Relaxed structures: Ga2Al2AsSb3

In Ga2Al2AsSb3, a fraction x of the As atoms was replaced by P. Every composition used one cell of 16 atoms with 2 of these sites, and the atoms and the lattice relaxed.

Ga2Al2AsSb3 (Cm), relaxed in r2SCAN (VASP):
{"group": "Cm", "cell": {"a": 7.383, "b": 4.266, "c": 14.08, "beta": 90.01}, "sites": [["Al", "2a", 0.0001, 0, 0.2465], ["Al", "2a", 0.3335, 0, 0.5044], ["As", "2a", 0.4996, 0.5, 0.9371], ["Ga", "2a", 0.0001, 0, 0.7614], ["Ga", "2a", 0.333, 0, 0.9899], ["Sb", "2a", 0, 0, 0.4368], ["Sb", "2a", 0.3335, 0, 0.1795], ["Sb", "2a", 0.3335, 0, 0.6946]]}

Ga2Al2AsSb3 (Cm), relaxed in PBEsol (VASP):
{"group": "Cm", "cell": {"a": 7.363, "b": 4.255, "c": 14.039, "beta": 90.0}, "sites": [["Al", "2a", 0.0001, 0, 0.2464], ["Al", "2a", 0.3333, 0, 0.5047], ["As", "2a", 0.4998, 0.5, 0.9375], ["Ga", "2a", 0.3332, 0, 0.9894], ["Ga", "2a", 0.5, 0.5, 0.7616], ["Sb", "2a", 0.3334, 0, 0.6949], ["Sb", "2a", 0.3335, 0, 0.1789], ["Sb", "2a", 0.4999, 0.5, 0.4367]]}

Ga4Al4AsPSb6 (Cm), relaxed in PBEsol (VASP):
{"group": "Cm", "cell": {"a": 28.913, "b": 4.234, "c": 7.33, "beta": 104.68}, "sites": [["Al", "2a", 0.1219, 0, 0.1218], ["Al", "2a", 0.1237, 0.5, 0.6234], ["Al", "2a", 0.2527, 0, 0.9216], ["Al", "2a", 0.253, 0.5, 0.4179], ["As", "2a", 0.4687, 0.5, 0.9691], ["Ga", "2a", 0.3807, 0.5, 0.8804], ["Ga", "2a", 0.3837, 0, 0.3835], ["Ga", "2a", 0.4934, 0, 0.1679], ["Ga", "2a", 0.4935, 0.5, 0.6527], ["P", "2a", 0.4688, 0, 0.4687], ["Sb", "2a", 0.0884, 0.5, 0.2568], ["Sb", "2a", 0.0887, 0, 0.7532], ["Sb", "2a", 0.2175, 0, 0.2184], ["Sb", "2a", 0.2191, 0.5, 0.7187], ["Sb", "2a", 0.3479, 0, 0.0166], ["Sb", "2a", 0.3486, 0.5, 0.5128]]}

Ga2Al2PSb3 (Cm), relaxed in r2SCAN (VASP):
{"group": "Cm", "cell": {"a": 7.318, "b": 4.227, "c": 13.976, "beta": 90.0}, "sites": [["Al", "2a", 0.0001, 0, 0.2452], ["Al", "2a", 0.3331, 0, 0.5062], ["Ga", "2a", 0.3335, 0, 0.9854], ["Ga", "2a", 0.5, 0.5, 0.7666], ["P", "2a", 0.0001, 0, 0.9367], ["Sb", "2a", 0.3333, 0, 0.6973], ["Sb", "2a", 0.3335, 0, 0.1763], ["Sb", "2a", 0.4997, 0.5, 0.4365]]}

Ga2Al2PSb3 (Cm), relaxed in PBEsol (VASP):
{"group": "Cm", "cell": {"a": 7.297, "b": 4.213, "c": 13.936, "beta": 90.0}, "sites": [["Al", "2a", 0.0003, 0, 0.2449], ["Al", "2a", 0.333, 0, 0.5067], ["Ga", "2a", 0.0003, 0, 0.7673], ["Ga", "2a", 0.3331, 0, 0.9844], ["P", "2a", 0.4998, 0.5, 0.9374], ["Sb", "2a", 0.3335, 0, 0.6979], ["Sb", "2a", 0.3336, 0, 0.1753], ["Sb", "2a", 0.4997, 0.5, 0.4363]]}
